Computed properties of CsRbCu2O4 (Amm2)

The starting structure is that of RbCuO2 (Cmcm), with half of the Rb replaced by Cs in one ordered arrangement.

Method
We optimised the atoms and lattice with plane-wave PBEsol in VASP, keeping the symmetry. We then ran rSCAN (VASP) on the result. For comparison we relaxed it with the machine-learned potential SevenNet-0.

Computing times, on virtual CPUs of a shared server
Method | k-points | One run
PBEsol (VASP) | 5×6×6 | 3.1 min on 1 CPU
rSCAN (VASP) | 5×6×6 | 5.6 min on 4 CPUs
SevenNet-0 | n/a | under 1 s on 1 CPU
One run is the wall time to compute the 8-atom cell from scratch, at fixed geometry with those k-points, plus any analysis of its bands, orbitals and charges, which differs between methods.

Properties
Property | PBEsol | SevenNet-0 | rSCAN
Band gap (eV) | 0.83 | n/a | 1.19
Formation energy (eV/atom) | −1.047 | −1.032 | n/a
Volume per atom (Å³) | 20.51 | 21.71 | n/a
Bulk modulus (GPa) | 35 | 29 | n/a
Harmonic-mean electron mass (m_e) | 1.456 | n/a | n/a
Shear modulus (GPa) | 13 | 10 | n/a
Debye temperature from elasticity (K) | 217 | 188 | n/a
Highest TO phonon at Γ (cm⁻¹) | 660 | 585 | n/a

In PBEsol the gap is indirect; the valence edge is mainly O p and Cu d; the conduction edge is mainly Cu d and O p. In Quantum ESPRESSO, PBEsol gives a band gap of 0.95 eV.

Stability
At 0 K, PBEsol finds no imaginary vibration at the zone centre.

Structure
Orthorhombic, Amm2 (No. 38), with a = 5.445 Å, b = 5.078 Å, c = 11.865 Å
O 4c (0.247, 0, 0.1029), 4c (0.255, 0, 0.8978)
Cu 2b (1/2, 0, 0.0024), 2a (0, 0, 0.9982)
Rb 2b (1/2, 0, 0.3111)
Cs 2a (0, 0, 0.6869)

Cs has 6 O at 2.86 to 3.04 Å; Rb has 6 O at 2.83 to 3.05 Å; Cu has 4 O at 1.82 to 1.83 Å.